Relaxed structures: Ga4Al4N7P

One point defect at a time was put into Ga4Al4N7P: Ga vacancy (site 4 of 4); Al-on-Ga antisite (site 4 of 4). The perfect cell has 32 atoms. Its lattice was held, and the atoms relaxed.

A neutral Ga vacancy (site 4 of 4) in Ga4Al4N7P (Pm), 32-atom cell, spin-polarized, relaxed in r2SCAN:
31
Lattice="0 6.4689 0 -5.6032 3.2345 -0.008 0.0151 3.2345 10.5405" pbc="T T T"
N -4.789 5.042 0.565
N -1.842 6.469 0.637
N -4.789 7.896 0.565
N -1.567 3.234 0.71
Al -4.903 4.917 2.377
Al -4.903 8.021 2.377
Al -1.632 3.234 2.57
Al -1.707 6.469 2.554
N -0.936 1.602 3.224
N -0.936 4.867 3.224
P -3.722 3.234 3.322
P -3.718 6.469 3.568
Ga -0.908 4.877 5.274
Ga -0.908 8.061 5.274
Al -3.769 9.703 5.633
N -1.867 3.234 5.918
N -1.822 6.469 5.945
Al -3.758 6.469 5.985
N -4.708 4.795 6.068
N -4.708 8.143 6.068
Ga -1.811 6.469 7.918
Ga -1.82 9.703 7.876
Al -4.669 8.091 7.975
Al -4.669 11.316 7.975
N -3.739 6.469 8.061
N -0.897 4.839 8.528
N -0.897 8.099 8.528
N -3.724 9.703 8.497
Ga -0.959 4.831 10.438
Ga -0.959 8.107 10.438
Ga -3.664 9.703 10.451

A neutral Ga vacancy (site 4 of 4) in Ga4Al4N7P (Pm), 32-atom cell, spin-polarized, relaxed in PBEsol:
31
Lattice="0 6.4691 0 -5.6028 3.2346 -0.0057 0.0108 3.2346 10.5481" pbc="T T T"
N -4.773 5.008 0.541
N -4.773 7.93 0.541
N -1.847 6.469 0.636
N -1.563 3.235 0.718
Al -4.905 4.909 2.348
Al -4.905 8.029 2.348
Al -1.627 3.235 2.572
Al -1.715 6.469 2.551
N -0.935 1.597 3.234
N -0.935 4.872 3.234
P -3.723 3.235 3.352
P -3.734 6.469 3.58
Ga -0.911 4.877 5.275
Ga -0.911 8.061 5.275
Al -3.77 9.704 5.668
N -1.863 3.235 5.922
N -1.827 6.469 5.944
Al -3.763 6.469 5.999
N -4.718 4.799 6.077
N -4.718 8.139 6.077
Ga -1.809 6.469 7.923
Ga -1.82 9.704 7.885
Al -4.673 8.091 7.999
Al -4.673 11.316 7.999
N -3.736 6.469 8.067
N -0.906 4.84 8.536
N -0.906 8.098 8.536
N -3.723 9.704 8.5
Ga -0.962 4.833 10.451
Ga -0.962 8.105 10.451
Ga -3.68 9.704 10.467

A neutral Al-on-Ga antisite (site 4 of 4) in Ga4Al4N7P (Pm), 32-atom cell, relaxed in r2SCAN:
32
Lattice="0 6.4689 0 -5.6032 3.2345 -0.008 0.0151 3.2345 10.5405" pbc="T T T"
N -4.675 4.817 0.512
N -4.675 8.121 0.512
N -1.877 3.234 0.601
N -1.835 6.469 0.617
Al -4.858 4.843 2.392
Al -4.858 8.094 2.392
Al -1.71 3.234 2.531
Al -1.706 6.469 2.54
N -0.944 1.618 3.178
N -0.944 4.851 3.178
P -3.752 3.234 3.379
P -3.759 6.469 3.357
Ga -0.9 4.85 5.249
Ga -0.9 8.088 5.249
Al -3.752 6.469 5.619
Al -3.753 9.703 5.639
N -1.849 3.234 5.947
N -1.853 6.469 5.946
N -4.658 4.856 6.116
N -4.658 8.082 6.116
Ga -1.822 6.469 7.913
Ga -1.815 9.703 7.909
Al -4.659 8.08 8.005
Al -4.659 11.327 8.005
N -0.891 4.853 8.539
N -0.891 8.085 8.539
N -3.731 9.703 8.527
N -3.73 6.469 8.579
Ga -0.94 4.854 10.471
Al -3.703 6.469 10.513
Ga -0.94 8.084 10.471
Ga -3.699 9.703 10.518

A neutral Al-on-Ga antisite (site 4 of 4) in Ga4Al4N7P (Pm), 32-atom cell, relaxed in PBEsol:
32
Lattice="0 6.4691 0 -5.6028 3.2346 -0.0057 0.0108 3.2346 10.5481" pbc="T T T"
N -4.674 4.819 0.505
N -4.674 8.119 0.505
N -1.872 3.235 0.603
N -1.833 6.469 0.618
Al -4.861 4.843 2.388
Al -4.861 8.095 2.388
Al -1.708 3.235 2.535
Al -1.705 6.469 2.544
N -0.946 1.618 3.191
N -0.946 4.851 3.191
P -3.753 3.235 3.391
P -3.76 6.469 3.369
Ga -0.903 4.85 5.25
Ga -0.903 8.088 5.25
Al -3.757 6.469 5.635
Al -3.758 9.704 5.656
N -1.849 3.235 5.949
N -1.853 6.469 5.948
N -4.668 4.856 6.123
N -4.668 8.082 6.123
Ga -1.823 6.469 7.914
Ga -1.816 9.704 7.911
Al -4.662 8.08 8.017
Al -4.662 11.327 8.017
N -0.899 4.853 8.546
N -0.899 8.085 8.546
N -3.729 9.704 8.531
N -3.727 6.469 8.583
Ga -0.946 4.854 10.477
Al -3.702 6.469 10.521
Ga -0.946 8.084 10.477
Ga -3.7 9.704 10.525
